Relaxed structures: Al2ZrO5

In Al2ZrO5, a fraction x of the Zr atoms was replaced by Hf. Every composition used one cell of 16 atoms with 2 of these sites, and the atoms and the lattice relaxed.

Al4HfZrO10 (Amm2), unstable to distortion according to a learned potential, relaxed in PBEsol (VASP):
{"group": "Amm2", "cell": {"a": 10.175, "b": 3.647, "c": 9.546}, "sites": [["Al", "4c", 0.2004, 0, 0.8631], ["Al", "4c", 0.2969, 0, 0.1371], ["Hf", "2a", 0, 0, 0.1895], ["O", "2a", 0, 0, 0.7778], ["O", "2b", 0.5, 0, 0.2189], ["O", "4c", 0.1356, 0, 0.0409], ["O", "4c", 0.1867, 0, 0.3103], ["O", "4c", 0.3098, 0, 0.6901], ["O", "4c", 0.3623, 0, 0.9598], ["Zr", "2b", 0.5, 0, 0.8111]]}

Al2HfO5 (Cmcm), unstable to distortion according to a learned potential, relaxed in r2SCAN (VASP):
{"group": "Cmcm", "cell": {"a": 3.634, "b": 9.504, "c": 10.162}, "sites": [["Al", "8f", 0, 0.1368, 0.5482], ["Hf", "4c", 0, 0.1886, 0.25], ["O", "4c", 0, 0.2228, 0.75], ["O", "8f", 0, 0.0407, 0.1131], ["O", "8f", 0, 0.3103, 0.0622]]}

Al2HfO5 (Cmcm), unstable to distortion according to a learned potential, relaxed in PBEsol (VASP):
{"group": "Cmcm", "cell": {"a": 3.647, "b": 9.532, "c": 10.128}, "sites": [["Al", "8f", 0, 0.1368, 0.5488], ["Hf", "4c", 0, 0.1897, 0.25], ["O", "4c", 0, 0.2219, 0.75], ["O", "8f", 0, 0.041, 0.1137], ["O", "8f", 0, 0.3101, 0.0624]]}
